Computed properties of Si4Sb3Br3 (P21/m)

Si4Sb3Br3 was built from Ge4Sb3Br3 (P21/m; itself made from Sn2S3 by substitution) by replacing Ge by Si.

How was it computed?
rev-vdW-DF2: plane-wave DFT (VASP), gave the structure

Computing times, on virtual CPUs of a shared server
Method | k-points | One run
rev-vdW-DF2 (VASP) | 3×7×2 | not given
r2SCAN (GPAW) | 3×7×2 | 16 min on 8 CPUs
HSE06 (VASP) | 2×4×1 | not given
One run is the wall time to compute the 20-atom cell from scratch, at fixed geometry with those k-points, plus any analysis of its bands, orbitals and charges, which differs between methods.

An atom moved by 3.3 Å as the cell relaxed, so its bonds may not be those that it was built with. The cell's proportions changed by 46% as it relaxed. The formation energy's elemental references include the Br2 molecule.

Where are the atoms?
Monoclinic, P21/m (No. 11), with a = 10.379 Å, b = 4.012 Å, c = 14.569 Å, β = 103.1°
Si 2e (0.5085, 1/4, 0.3895), 2e (0.9554, 1/4, 0.0896), 2e (0.2325, 1/4, 0.7021), 2e (0.1479, 3/4, 0.2813)
Br 2e (0.2133, 1/4, 0.9282), 2e (0.1721, 1/4, 0.5351), 2e (0.2313, 3/4, 0.1452)
Sb 2e (0.6366, 1/4, 0.5773), 2e (0.5930, 1/4, 0.2383), 2e (0.0171, 3/4, 0.7181)

What does the calculation predict?
Method | Formation energy (eV/atom) | Volume per atom (Å³)
rev-vdW-DF2 | −0.033 | 29.55

It has no band gap in rev-vdW-DF2.